Crystal record: V2NiRh (Cmcm)

This crystal was modelled from VRh (Cmmm) by replacing 50% of the Rh by Ni in an ordered pattern.

We optimised the atoms and lattice with plane-wave r2SCAN in VASP, keeping the symmetry. We then ran the hybrid HSE06 (VASP) on the result. For comparison we relaxed it with PBEsol (VASP) and the machine-learned potential MACE-MPA-0.

Computing times, on virtual CPUs of a shared Intel Xeon server
Method | k-points | One run
r2SCAN (VASP) | 8×8×7 | not given
r2SCAN (GPAW) | 8×8×7 | 7.6 min on 8 CPUs
PBEsol (VASP) | 8×8×7 | not given
SCAN+rVV10 (VASP) | 8×8×7 | not given
HSE06 (VASP) | 8×8×6 | not given
MACE-MPA-0 | n/a | under 1 s on 1 CPU
PBEsol+DMFT (w2dynamics) | 8×8×6 | not given
One run is the wall time to compute the 8-atom cell from scratch, at fixed geometry with those k-points, plus any analysis of its bands, orbitals and charges, which differs between methods. HSE06 (VASP) takes its exact exchange from every second k-point along each axis. DMFT's k-points and times are for primitive cells, which can have fewer atoms, and one run covers its bands and all the iterations of its loop.

The properties listed below are for a state with no moment on Ni. HSE06 tends to make a metal's bands too wide and its moments too large, so a GGA is often nearer to measurement. The density of states is a broadened average over interpolated bands, and can be 20% or more from the value at the Fermi level itself.

The crystal is orthorhombic (Cmcm). Its primitive cell in POSCAR format:
V2NiRh
1.0
2.9176 0 3.234
2.9176 0 -3.234
0 5.3627 0
V Rh Ni
4 2 2
Direct
0.2018 0.2018 0
0.2018 0.2018 0.5
0.7982 0.7982 0
0.7982 0.7982 0.5
0.7037 0.2963 0.25
0.2963 0.7037 0.75
0.7098 0.2902 0.75
0.2902 0.7098 0.25

At 0 K, MACE-MPA-0 finds it unstable, with imaginary vibration at the zone centre (down to 64i cm⁻¹).

Property | Method and value
Formation energy (eV/atom) | r2SCAN gives −0.258, PBEsol gives −0.253, MACE-MPA-0 gives −0.250
Volume per atom (Å³) | r2SCAN gives 12.65, PBEsol gives 12.42, MACE-MPA-0 gives 13.01
Density of states at E_F (states/eV per atom) | r2SCAN gives 0.98, HSE06 gives 0.50, PBEsol gives 1.09

It has no band gap in r2SCAN, and the states at the Fermi level are mainly V d. It has none in HSE06 either. Dynamical mean-field theory (PBEsol+DMFT in w2dynamics; U = 8.5 eV and J = 0.93 eV on Ni d; U = 4.5 eV and J = 0.67 eV on Rh d; U = 4.9 eV and J = 0.64 eV on V d) describes the paramagnet at 600 K. Such results depend on U and J. The paramagnet is a Fermi liquid. It has a mass enhancement of 1.5 and no large unscreened d moment.